Crystal record: NbZrTi2O8 (Pmm2)

NbZrTi2O8 was built from HfZrTi2O8 (Pmm2; itself made from HfO2 by substitution) by replacing Hf by Nb.

Structure relaxed by PBEsol in the program VASP. Relaxed separately: the machine-learned potential MACE-MPA-0.

Computing times, on virtual CPUs of a shared server
Method | k-points | One run
PBEsol (VASP) | 10×10×3 | 4.8 min on 6 CPUs
MACE-MPA-0 | n/a | under 1 s on 1 CPU
One run is the wall time to compute the 12-atom cell from scratch, at fixed geometry with those k-points, plus any analysis of its bands, orbitals and charges, which differs between methods.

A machine-learned potential finds that this structure, once disturbed, distorts and gains at least 84 meV per atom. The density of states is a broadened average over interpolated bands, and can be 20% or more from the value at the Fermi level itself. The orbitals' densities at the program's own Fermi level add up to more than the PBEsol density of states. Two such values in three are over 10% too low, and some by half. PBEsol often misses the gap of magnetic compounds like this one. The spins were started parallel, and another order may lie lower.

The crystal is orthorhombic (Pmm2). Its primitive cell in JSON:
{"lattice_angstrom": [[3.4772, 0.0, 0.0], [0.0, 3.459, 0.0], [0.0, 0.0, 10.1818]], "species": ["O", "O", "O", "O", "O", "O", "O", "O", "Ti", "Ti", "Zr", "Nb"], "fractional": [[0.0, 0.5, 0.3402], [0.5, 0.0, 0.4055], [0.5, 0.0, 0.16], [0.0, 0.5, 0.0934], [0.0, 0.5, 0.8515], [0.5, 0.0, 0.9142], [0.5, 0.0, 0.6486], [0.0, 0.5, 0.5877], [0.5, 0.5, 0.242], [0.0, 0.0, 0.0064], [0.5, 0.5, 0.7571], [0.0, 0.0, 0.4933]]}

Method | Formation energy (eV/atom) | Spin moment per atom (μB) | Volume per atom (Å³) | Density of states within 0.4 eV of E_F (states/eV per atom)
PBEsol | −3.015 | 0.06 | 10.21 | 0.35
MACE-MPA-0 | −3.010 | n/a | 10.88 | n/a

It has no band gap in PBEsol, and the states at the Fermi level are mainly Ti d and Nb d.

At 0 K, MACE-MPA-0 finds it unstable, with imaginary vibration at the zone centre (down to 134i cm⁻¹).